Relaxed structures: Ca3RhIn3Ge2

The outermost plane of Ca on both faces of a (10-10) film of Ca3RhIn3Ge2 was replaced by Sr, Y or Ba. The film has 18 atoms in its cell. They relaxed, at the in-plane lattice that an earlier step gave it.

A (10-10) film of Ca3RhIn3Ge2, about 13 Å thick (on the ordered crystal's own axes), relaxed in PBEsol:
18
Lattice="4.3208 0 0 0 7.3083 0 0 0 24.5631" pbc="T T F"
Ca 0 5.23 6.576
Ge 2.16 7.244 6.972
In 2.16 2.651 7.598
Rh 0 3.663 9.044
Ca 0 0.654 9.126
In 2.16 5.475 9.111
In 2.16 2.798 10.646
Ge 2.16 0.005 11.268
Ca 0 5.167 11.707
Ca 0 1.513 12.856
Ge 2.16 3.659 13.295
In 2.16 6.452 13.917
Ca 0 4.308 15.437
Rh 0 0.009 15.519
In 2.16 1.821 15.452
In 2.16 6.305 16.965
Ge 2.16 3.59 17.592
Ca 0 1.576 17.987

A (10-10) film of Ca3RhIn3Ge2, about 13 Å thick (on the ordered crystal's own axes), relaxed in r2SCAN:
18
Lattice="4.3208 0 0 0 7.3083 0 0 0 24.5631" pbc="T T F"
Ca 0 5.249 6.485
Ge 2.16 7.245 6.933
In 2.16 2.653 7.53
Rh 0 3.659 9
Ca 0 0.652 9.093
In 2.16 5.474 9.069
In 2.16 2.793 10.623
Ge 2.16 0 11.26
Ca 0 5.162 11.698
Ca 0 1.508 12.865
Ge 2.16 3.654 13.303
In 2.16 6.448 13.94
In 2.16 1.82 15.495
Ca 0 4.306 15.47
Rh 0 0.004 15.563
In 2.16 6.307 17.033
Ge 2.16 3.591 17.63
Ca 0 1.595 18.079

A (10-10) film of Ca3RhIn3Ge2, about 13 Å thick (on the ordered crystal's own axes), with Sr for the outermost Ca, relaxed in PBEsol:
18
Lattice="4.3208 0 0 0 7.3083 0 0 0 24.4103" pbc="T T F"
Sr 0 5.174 6.274
Ge 2.16 0.004 6.902
In 2.16 2.684 7.501
Rh 0 3.671 9.038
In 2.16 5.47 9.003
Ca 0 0.657 9.06
In 2.16 2.777 10.573
Ge 2.16 7.295 11.185
Ca 0 5.155 11.634
Ca 0 1.501 12.777
Ge 2.16 3.641 13.225
In 2.16 6.431 13.837
Rh 0 0.017 15.372
In 2.16 1.816 15.408
Ca 0 4.312 15.35
In 2.16 6.338 16.909
Ge 2.16 3.658 17.509
Sr 0 1.52 18.136

A (10-10) film of Ca3RhIn3Ge2, about 13 Å thick (on the ordered crystal's own axes), with Sr for the outermost Ca, relaxed in r2SCAN:
18
Lattice="4.3208 0 0 0 7.3083 0 0 0 24.4103" pbc="T T F"
Sr 0 5.201 6.16
Ge 2.16 0.021 6.863
In 2.16 2.708 7.408
In 2.16 5.462 8.949
Ca 0 0.659 9.025
Rh 0 3.664 9.025
In 2.16 2.759 10.552
Ge 2.16 7.275 11.17
Ca 0 5.138 11.626
Ca 0 1.484 12.784
Ge 2.16 3.621 13.24
In 2.16 6.413 13.858
Rh 0 0.01 15.385
Ca 0 4.313 15.385
In 2.16 1.807 15.462
In 2.16 6.362 17.002
Ge 2.16 3.675 17.548
Sr 0 1.547 18.25

A (10-10) film of Ca3RhIn3Ge2, about 13 Å thick (on the ordered crystal's own axes), with Y for the outermost Ca, relaxed in PBEsol:
18
Lattice="4.3208 0 0 0 7.3083 0 0 0 24.4103" pbc="T T F"
Y 0 5.24 6.703
Ge 2.16 7.15 6.933
In 2.16 2.669 7.461
Ca 0 0.646 9.028
Rh 0 3.705 8.967
In 2.16 5.488 9.131
In 2.16 2.782 10.526
Ge 2.16 0.026 11.226
Ca 0 5.181 11.654
Ca 0 1.527 12.756
Ge 2.16 3.68 13.184
In 2.16 6.436 13.885
In 2.16 1.834 15.28
Rh 0 0.051 15.444
Ca 0 4.3 15.383
In 2.16 6.323 16.949
Ge 2.16 3.496 17.477
Y 0 1.586 17.708

A (10-10) film of Ca3RhIn3Ge2, about 13 Å thick (on the ordered crystal's own axes), with Y for the outermost Ca, relaxed in r2SCAN:
18
Lattice="4.3208 0 0 0 7.3083 0 0 0 24.4103" pbc="T T F"
Y 0 5.258 6.61
Ge 2.16 7.16 6.882
In 2.16 2.663 7.391
Rh 0 3.708 8.919
Ca 0 0.642 8.994
In 2.16 5.488 9.086
In 2.16 2.774 10.502
Ge 2.16 0.02 11.216
Ca 0 5.175 11.642
Ca 0 1.521 12.769
Ge 2.16 3.674 13.194
In 2.16 6.428 13.908
In 2.16 1.834 15.324
Ca 0 4.296 15.416
Rh 0 0.054 15.491
In 2.16 6.317 17.019
Ge 2.16 3.506 17.528
Y 0 1.603 17.8

A (10-10) film of Ca3RhIn3Ge2, about 13 Å thick (on the ordered crystal's own axes), with Ba for the outermost Ca, relaxed in PBEsol:
18
Lattice="4.3208 0 0 0 7.3083 0 0 0 24.4103" pbc="T T F"
Ba 0 5.155 6.075
Ge 2.16 0.052 6.88
In 2.16 2.678 7.558
In 2.16 5.469 8.964
Ca 0 0.643 9.073
Rh 0 3.684 9.054
In 2.16 2.768 10.589
Ge 2.16 7.288 11.177
Ca 0 5.15 11.628
Ca 0 1.496 12.783
Ge 2.16 3.634 13.233
In 2.16 6.423 13.821
Ca 0 4.297 15.337
Rh 0 0.03 15.357
In 2.16 1.815 15.446
In 2.16 6.332 16.853
Ge 2.16 3.706 17.53
Ba 0 1.501 18.335

A (10-10) film of Ca3RhIn3Ge2, about 13 Å thick (on the ordered crystal's own axes), with Ba for the outermost Ca, relaxed in r2SCAN:
18
Lattice="4.3208 0 0 0 7.3083 0 0 0 24.4103" pbc="T T F"
Ba 0 5.196 5.928
Ge 2.16 0.078 6.84
In 2.16 2.708 7.472
In 2.16 5.456 8.902
Ca 0 0.64 9.039
Rh 0 3.673 9.046
In 2.16 2.745 10.571
Ge 2.16 7.262 11.162
Ca 0 5.129 11.621
Ca 0 1.474 12.79
Ge 2.16 3.608 13.248
In 2.16 6.399 13.84
Rh 0 0.019 15.365
Ca 0 4.295 15.371
In 2.16 1.802 15.508
In 2.16 6.362 16.938
Ge 2.16 3.732 17.571
Ba 0 1.542 18.482
